Crystal record: Ag6CdGa (P4/mmm)

Ag6CdGa was modelled from Ag6ZnGa (P4/mmm) by replacing Zn by Cd.

How was it computed?
The geometry is from r2SCAN (500 eV cutoff) under symmetry constraints. Values from the hybrid HSE06, PBEsol and the machine-learned potential PET-MAD-S 1.6 follow a separate relaxation.

Computing times, on virtual CPUs of a shared AMD EPYC server
Method | k-points | One run
r2SCAN | 10×10×5 | 77 s on 1 CPU
PBEsol | 10×10×5 | 54 s on 1 CPU
r2SCAN+SOC | 10×10×5 | 79 s on 2 CPUs
HISS | 8×8×4 | 45 s on 8 CPUs
HSE06 | 8×8×4 | 42 s on 8 CPUs
PET-MAD-S 1.6 | n/a | under 1 s on 1 CPU
One run is the wall time to compute the 8-atom cell from scratch, at fixed geometry with those k-points, plus any analysis of its bands, orbitals and charges, which differs between methods.

r2SCAN: This metal's shear constants change too much with the k-mesh or smearing to give. HSE06 tends to make a metal's bands too wide and its moments too large, so a GGA is often nearer to measurement. The density of states is a broadened average over interpolated bands, and can be 20% or more from the value at the Fermi level itself.

Where are the atoms?
The crystal is tetragonal, P4/mmm (No. 123), with a = 4.153 Å, c = 8.080 Å. Its sites are Cd 1c (1/2, 1/2, 0); Ga 1d (1/2, 1/2, 1/2); Ag 1a (0, 0, 0), 1b (0, 0, 1/2), 4i (0, 1/2, 0.257).

What is known of its stability?
At 0 K, PBEsol finds no imaginary vibration at the zone centre.

What does the calculation predict?
Property | r2SCAN | HSE06 | PBEsol | PET-MAD-S 1.6
Formation energy (eV/atom) | −0.015 | −0.038 | −0.047 | −0.005
Volume per atom (Å³) | 17.42 | 17.83 | 16.85 | 17.52
Bulk modulus (GPa) | 98 | 84 | 110 | 79
Density of states at E_F (states/eV per atom) | 0.30 | 0.29 | 0.31 | n/a
Highest phonon at Γ (cm⁻¹) | n/a | 152 | 170 | 153

It has no band gap in r2SCAN. It has none in HISS or HSE06 either.